MnGe3Te4 (R-3m)

This crystal was built from SnGe3Se4 (R-3m; itself made from GeSe by substitution) by replacing Se by Te, then replacing Sn by Mn.

Method
The geometry is from r2SCAN (VASP, 500 eV cutoff) under symmetry constraints. Single-point runs followed with the hybrid HSE06 (VASP). Values from PBEsol (VASP) follow a separate relaxation.

Computing times, on virtual CPUs of a shared Intel Xeon server
Method | k-points | One run
r2SCAN (VASP) | 6×6×6 | 5.1 min on 6 CPUs
PBEsol (VASP) | 6×6×6 | 5.7 min on 2 CPUs
HSE06 (VASP) | 4×4×4 | 37 min on 16 CPUs
HSE12 (VASP) | 4×4×4 | 45 min on 16 CPUs
One run is the wall time to compute the 8-atom cell from scratch, at fixed geometry with those k-points, plus any analysis of its bands, orbitals and charges, which differs between methods.

A machine-learned potential finds that this structure, once disturbed, distorts and gains at least 9 meV per atom. Spin-orbit coupling is left out of the properties listed below, though the crystal holds Te. The formation energy's elemental references include antiferromagnetic fcc Mn. The spins were started parallel, and another order may lie lower.

Properties
Property | r2SCAN | HSE06 | PBEsol
Band gap (eV) | 0.09 | 0.38 | 0.00
Formation energy (eV/atom) | −0.129 | n/a | −0.052
Spin moment per atom (μB) | 0.62 | 0.62 | 0.62
Volume per atom (Å³) | 26.21 | n/a | 25.01

The r2SCAN gap is so narrow that the bands may be crossed or inverted. LDA in the program Quantum ESPRESSO disagrees on the spin moment per atom, giving 0.02 μB. mBJ in the program VASP has no result, as it failed a test of convergence.

Stability
At 0 K, the machine-learned potential MACE-MPA-0 finds a vibration that is very soft or unstable.

Structure
data_MnGe3Te4
_symmetry_space_group_name_H-M 'R-3m'
_symmetry_Int_Tables_number 166
_cell_length_a 4.204
_cell_length_b 4.204
_cell_length_c 41.1
_cell_angle_alpha 90
_cell_angle_beta 90
_cell_angle_gamma 120
loop_
_atom_site_label
_atom_site_fract_x
_atom_site_fract_y
_atom_site_fract_z
Ge1 0 0 0.2502
Ge2 0 0 0.5
Te1 0 0 0.3731
Te2 0 0 0.1246
Mn1 0 0 0